Trigonal RuMn3S8 from first principles

This crystal was modelled from RuMn3Te8 (R-3; itself made from MnTe2 by substitution) by replacing Te by S.

Method
PBEsol: plane-wave DFT (Quantum ESPRESSO), gave the structure
PET-OMat-S: machine-learned potential, relaxed for itself
r2SCAN: meta-GGA DFT (VASP), at the PBEsol geometry
optB88-vdW: plane-wave DFT (VASP), at the PBEsol geometry

Computing times, on virtual CPUs of a shared server
Method | k-points | One run
PBEsol (Quantum ESPRESSO) | 6×6×6 | 3.8 min on 8 CPUs
optB88-vdW (VASP) | 6×6×6 | not given
r2SCAN (VASP) | 6×6×6 | not given
PET-OMat-S | n/a | under 1 s on 1 CPU
One run is the wall time to compute the 12-atom cell from scratch, at fixed geometry with those k-points, plus any analysis of its bands, orbitals and charges, which differs between methods.

The density of states is a broadened average over interpolated bands, and can be 20% or more from the value at the Fermi level itself. The formation energy's elemental references include antiferromagnetic fcc Mn and the S8 molecule. The spins were started parallel, and another order may lie lower.

Structure
The crystal is trigonal (R-3). Its primitive cell in POSCAR format:
RuMn3S8
1.0
3.867 2.2326 3.1692
-3.867 2.2326 3.1692
0 -4.4652 3.1692
Mn Ru S
3 1 8
Direct
0.5 0 0
0 0.5 0
0 0 0.5
0.5 0.5 0.5
0.8881 0.3797 0.6213
0.6213 0.8881 0.3797
0.3797 0.6213 0.8881
0.1204 0.1204 0.1204
0.1119 0.6203 0.3787
0.3787 0.1119 0.6203
0.6203 0.3787 0.1119
0.8796 0.8796 0.8796

Properties
Property | Method and value
Formation energy (eV/atom) | PBEsol gives −0.640, PET-OMat-S gives −0.519
Spin moment per atom (μB) | PBEsol gives 0.25, r2SCAN gives 0.25, optB88-vdW gives 0.25
Volume per atom (Å³) | PBEsol gives 13.68, PET-OMat-S gives 13.97
Bulk modulus (GPa) | PET-OMat-S gives 214
Density of states within 0.4 eV of E_F (states/eV per atom) | PBEsol gives 0.50, r2SCAN gives 0.15, optB88-vdW gives 0.44

It has no band gap in PBEsol, and the states at the Fermi level are mainly Mn d.

Stability
At 0 K, PET-OMat-S finds no imaginary vibration at the zone centre.